Crystal record: SrTlMn2F7 (Imma)

The starting structure is that of NaCaMg2F7 (Imma), with Mg replaced by Mn, Ca replaced by Sr, and Na replaced by Tl.

VASP relaxed the atoms and the lattice in PBE+U, with PBE PAW potentials (F, Mn_pv, Sr_sv, Tl_d), a 520 eV cutoff, Gaussian smearing of 0.05 eV, U = 3.9 eV on Mn d and 4×4×4 k-points along the computed cell's own vectors. r2SCAN was run once at that geometry, with no U, from the same starting spins. The spins are collinear and spin–orbit coupling is left out, so no moment has an orbital part. An atom's moment is the part within a sphere round it, so the atoms' moments needn't add up to the cell's. In a test, such moments on V to Ni lay typically 0.2 to 0.4 μB from measured ordered moments. In a test, a search of spin orders like the one below ended with antiparallel spins for three in four known antiferromagnets, and with parallel ones for seven in eight ferromagnets.

Computing times, on virtual CPUs of a shared Intel Xeon server
Method | k-points | Work | Runs | Total CPU time
PBE+U (VASP) | 4×4×4 | 1 cell of 22 atoms, relaxed | 6 | 6.1 h
r2SCAN (VASP) | 4×4×4 | 1 cell of 22 atoms, fixed geometry | 1 | 4 h
A total includes any relaxation, mostly from another method's geometry, and further runs for band edges, spin states, other properties or references, whose cells and meshes can differ.

The PBE+U formation energy is against the pure elements, each relaxed by the same method but with no U on Mn. It includes the fitted corrections of Wang et al. (2021) that the Materials Project uses: −0.462 eV for each F and −1.668 eV for each Mn. In a test on known compounds, such values lay typically 0.05 eV per atom from measured enthalpies, and over 0.18 in one case of ten. It doesn't show whether the crystal is stable against other compounds.

The crystal is orthorhombic (Imma). Its 22-atom cell in POSCAR format:
SrTlMn2F7
1.0
-3.867 4.1009 5.6921
3.867 -4.1009 5.6921
3.867 4.1009 -5.6921
F Mn Sr Tl
14 4 2 2
Direct
0.8104 0.0604 0.75
0.4218 0.6718 0.75
0.8237 0.6677 0.7291
0.4386 0.0946 0.7709
0.8237 0.0946 0.156
0.4386 0.6677 0.344
0.1896 0.9396 0.25
0.5782 0.3282 0.25
0.1763 0.3323 0.2709
0.5614 0.9054 0.2291
0.1763 0.9054 0.844
0.5614 0.3323 0.656
0.8469 0.5969 0.25
0.1531 0.4031 0.75
0.5 0 0
0.5 0.5 0.5
0.5 0 0.5
0 0 0
0 0.5 0.5
0.5 0.5 0
0 0.5 0
0 0 0.5

Spin moments in μB, in the same order of atoms:
PBE+U: 0.00 0.00 −0.03 0.03 0.00 0.00 0.00 0.00 −0.03 0.03 0.00 0.00 0.00 0.00 4.68 −4.68 4.68 −4.68 0.00 0.00 0.00 0.00
r2SCAN: 0.00 0.00 −0.05 0.05 0.00 0.00 0.00 0.00 −0.05 0.05 0.00 0.00 0.00 0.00 4.62 −4.62 4.62 −4.62 0.00 0.00 0.00 0.00

Net spin moment of the 22-atom cell: PBE+U gives 0.00 μB, r2SCAN gives 0.00 μB
Formation energy: PBE+U gives −3.126 eV/atom
Volume: PBE+U gives 16.41 Å³ per atom

In PBE+U the state given has antiparallel spins that cancel, and a gap at the computed k-points. Its spins started with sizes of 5 μB on Mn. The crystal was first relaxed from a start with parallel spins, and two other patterns of signs were then tried at that geometry. The lower lay 8 meV per atom of Mn below the first state, so it was relaxed in its turn and is the one given. The first had parallel spins, with a net moment of 20.00 μB for this cell. So small a difference leaves the true order open. The relaxation kept the symmetry of the atoms and their starting spins. Any distortions of under 0.02 Å were then averaged out.